MgAuZn2Se4 (I-42m)

This crystal was built from MgAgZn2Se4 (I-42m) by replacing Ag by Au.

Our DFT code relaxed the cell in r2SCAN, with our DFT code's soft PAW datasets, plane waves to 500 eV, Gaussian smearing of 0.1 eV. A copy was also relaxed with the hybrid HSE06 (our DFT code), PBEsol (our DFT code) and the machine-learned potential PET-OMAD-S.

Computing times, on virtual CPUs of a shared AMD EPYC server
Method | k-points | One run
r2SCAN (our DFT code) | 9×9×9 | 2.6 min on 1 CPU
PBEsol (our DFT code) | 9×9×9 | 90 s on 1 CPU
MS0 (VASP) | 9×9×9 | not given
r2SCAN+SOC (our DFT code) | 9×9×9 | 2.3 min on 2 CPUs
HSE06 (our DFT code) | 7×7×7 | 54 s on 12 CPUs
PET-OMAD-S | n/a | under 1 s on 1 CPU
One run is the wall time to compute the 8-atom cell from scratch, at fixed geometry with those k-points, plus any analysis of its bands, orbitals and charges, which differs between methods.

HSE06 tends to make a metal's bands too wide and its moments too large, so a GGA is often nearer to measurement. The density of states is a broadened average over interpolated bands, and can be 20% or more from the value at the Fermi level itself.

Method | Formation energy (eV/atom) | Volume per atom (Å³) | Density of states at E_F (states/eV per atom) | Highest phonon at Γ (cm⁻¹)
r2SCAN | −0.674 | 24.24 | 0.60 | 290
HSE06 | −0.653 | 24.49 | 0.51 | 277
PBEsol | −0.526 | 23.82 | 0.58 | 286
PET-OMAD-S | −0.533 | 23.74 | n/a | 289

It has no band gap in r2SCAN, and the states at the Fermi level are mainly Se p and Au d. It has none in HSE06 either.

At 0 K, r2SCAN finds no imaginary vibration at the zone centre, though PBEsol finds it unstable against strain.

The crystal is tetragonal (I-42m). Its primitive cell in POSCAR format:
MgAuZn2Se4
1.0
-2.815 2.815 6.1176
2.815 -2.815 6.1176
2.815 2.815 -6.1176
Mg Zn Se Au
1 2 4 1
Direct
0.5 0.5 0
0.25 0.75 0.5
0.75 0.25 0.5
0.1172 0.6156 0
0.3844 0.3844 0.5016
0.6156 0.1172 0
0.8828 0.8828 0.4984
0 0 0